Relaxed structures: PuS

The crystal structure of PuS was changed from Pm-3m to NiAs type or wurtzite. The composition was held, and the atoms and the lattice relaxed within each structure's symmetry.

PuS (Pm-3m), spin-polarized, relaxed in SOGGA (VASP):
{"group": "Pm-3m", "cell": {"a": 3.334}, "sites": [["Pu", "1a", 0, 0, 0], ["S", "1b", 0.5, 0.5, 0.5]]}

PuS (P63/mmc), started as NiAs type, spin-polarized, relaxed in SOGGA (VASP):
{"group": "P6_3/mmc", "cell": {"a": 3.817, "c": 6.692}, "sites": [["Pu", "2a", 0, 0, 0], ["S", "2c", "1/3", "2/3", 0.25]]}

PuS (P63/mmc), started as NiAs type, spin-polarized, relaxed in r2SCAN (VASP):
{"group": "P6_3/mmc", "cell": {"a": 4.014, "c": 6.711}, "sites": [["Pu", "2a", 0, 0, 0], ["S", "2c", "1/3", "2/3", 0.25]]}

PuS (P63/mmc), started as wurtzite, spin-polarized, relaxed in PBEsol (VASP):
{"group": "P6_3/mmc", "cell": {"a": 4.66, "c": 5.471}, "sites": [["Pu", "2d", "1/3", "2/3", 0.75], ["S", "2c", "1/3", "2/3", 0.25]]}

PuS (P63/mmc), started as wurtzite, spin-polarized, relaxed in SOGGA (VASP):
{"group": "P6_3/mmc", "cell": {"a": 4.633, "c": 5.439}, "sites": [["Pu", "2d", "1/3", "2/3", 0.75], ["S", "2c", "1/3", "2/3", 0.25]]}

PuS (P63/mmc), started as wurtzite, spin-polarized, relaxed in r2SCAN (VASP):
{"group": "P6_3/mmc", "cell": {"a": 4.801, "c": 5.6}, "sites": [["Pu", "2d", "1/3", "2/3", 0.75], ["S", "2c", "1/3", "2/3", 0.25]]}
